Relaxed structures: GeSi5N8

A uniaxial stress strained GeSi5N8 along [100]. Positive strain is tensile. Indices refer to the conventional cell of the ordered crystal (Pm). On the hexagonal axes of the simpler crystal in which Si and Ge aren't told apart, [100] is of the type <11-20>. The atoms and the rest of the lattice relaxed, so that the only stress is the imposed one.

GeSi5N8 (Pm), -1.6% uniaxial strain along [100], relaxed in PBE (VASP):
{"group": "Pm", "cell": {"a": 7.594, "b": 2.96, "c": 7.751, "beta": 119.22}, "sites": [["Ge", "1a", 0.2294, 0, 0.8282], ["N", "1a", 0.3338, 0, 0.3051], ["N", "1a", 0.3386, 0, 0.663], ["N", "1a", 0.7031, 0, 0.03], ["N", "1a", 0.9567, 0, 0.653], ["N", "1b", 0.0319, 0.5, 0.3312], ["N", "1b", 0.2962, 0.5, 0.9826], ["N", "1b", 0.6649, 0.5, 0.3293], ["N", "1b", 0.6745, 0.5, 0.7034], ["Si", "1a", 0.1755, 0, 0.4087], ["Si", "1a", 0.6, 0, 0.7708], ["Si", "1b", 0.4064, 0.5, 0.237], ["Si", "1b", 0.7698, 0.5, 0.1731], ["Si", "1b", 0.8191, 0.5, 0.5846]]}

GeSi5N8 (Pm), -0.8% uniaxial strain along [100], relaxed in PBE (VASP):
{"group": "Pm", "cell": {"a": 7.656, "b": 2.958, "c": 7.746, "beta": 119.5}, "sites": [["Ge", "1a", 0.23, 0, 0.8274], ["N", "1a", 0.3342, 0, 0.3047], ["N", "1a", 0.3379, 0, 0.6617], ["N", "1a", 0.7017, 0, 0.0301], ["N", "1a", 0.957, 0, 0.656], ["N", "1b", 0.0314, 0.5, 0.3294], ["N", "1b", 0.2987, 0.5, 0.9825], ["N", "1b", 0.6657, 0.5, 0.3306], ["N", "1b", 0.6732, 0.5, 0.703], ["Si", "1a", 0.1752, 0, 0.4064], ["Si", "1a", 0.5983, 0, 0.77], ["Si", "1b", 0.408, 0.5, 0.2375], ["Si", "1b", 0.7693, 0.5, 0.1737], ["Si", "1b", 0.8195, 0.5, 0.587]]}

GeSi5N8 (Pm), +0.8% uniaxial strain along [100], relaxed in PBE (VASP):
{"group": "Pm", "cell": {"a": 7.737, "b": 2.952, "c": 7.75, "beta": 119.7}, "sites": [["Ge", "1a", 0.4052, 0, 0.2308], ["N", "1a", 0.031, 0, 0.3347], ["N", "1a", 0.296, 0, 0.9577], ["N", "1a", 0.6688, 0, 0.6992], ["N", "1a", 0.6774, 0, 0.3368], ["N", "1b", 0.3211, 0.5, 0.3032], ["N", "1b", 0.3339, 0.5, 0.6669], ["N", "1b", 0.7043, 0.5, 0.0304], ["N", "1b", 0.9685, 0.5, 0.6709], ["Si", "1a", 0.7728, 0, 0.1747], ["Si", "1a", 0.8265, 0, 0.5952], ["Si", "1b", 0.1724, 0.5, 0.411], ["Si", "1b", 0.2283, 0.5, 0.82], ["Si", "1b", 0.5936, 0.5, 0.7685]]}

GeSi5N8 (Pm), +1.6% uniaxial strain along [100], relaxed in PBE (VASP):
{"group": "Pm", "cell": {"a": 7.734, "b": 2.95, "c": 7.745, "beta": 119.13}, "sites": [["Ge", "1a", 0.4064, 0, 0.2311], ["N", "1a", 0.0317, 0, 0.3349], ["N", "1a", 0.2936, 0, 0.9581], ["N", "1a", 0.6675, 0, 0.6981], ["N", "1a", 0.6781, 0, 0.3364], ["N", "1b", 0.3234, 0.5, 0.3052], ["N", "1b", 0.3333, 0.5, 0.6673], ["N", "1b", 0.7054, 0.5, 0.0299], ["N", "1b", 0.9678, 0.5, 0.6699], ["Si", "1a", 0.7747, 0, 0.1745], ["Si", "1a", 0.8258, 0, 0.5939], ["Si", "1b", 0.1732, 0.5, 0.4122], ["Si", "1b", 0.2263, 0.5, 0.8202], ["Si", "1b", 0.5926, 0.5, 0.7682]]}

GeSi5N8 (Pm), +1.6% uniaxial strain along [100], other dimensions held, relaxed in PBE (VASP):
{"group": "Pm", "cell": {"a": 7.771, "b": 2.956, "c": 7.785, "beta": 119.47}, "sites": [["Ge", "1a", 0.4057, 0, 0.2303], ["N", "1a", 0.0317, 0, 0.3348], ["N", "1a", 0.2945, 0, 0.9573], ["N", "1a", 0.6683, 0, 0.6992], ["N", "1a", 0.6777, 0, 0.3367], ["N", "1b", 0.3224, 0.5, 0.3039], ["N", "1b", 0.3336, 0.5, 0.667], ["N", "1b", 0.7049, 0.5, 0.0307], ["N", "1b", 0.9678, 0.5, 0.6702], ["Si", "1a", 0.7742, 0, 0.1754], ["Si", "1a", 0.8256, 0, 0.5946], ["Si", "1b", 0.1735, 0.5, 0.4115], ["Si", "1b", 0.2269, 0.5, 0.8194], ["Si", "1b", 0.5931, 0.5, 0.769]]}
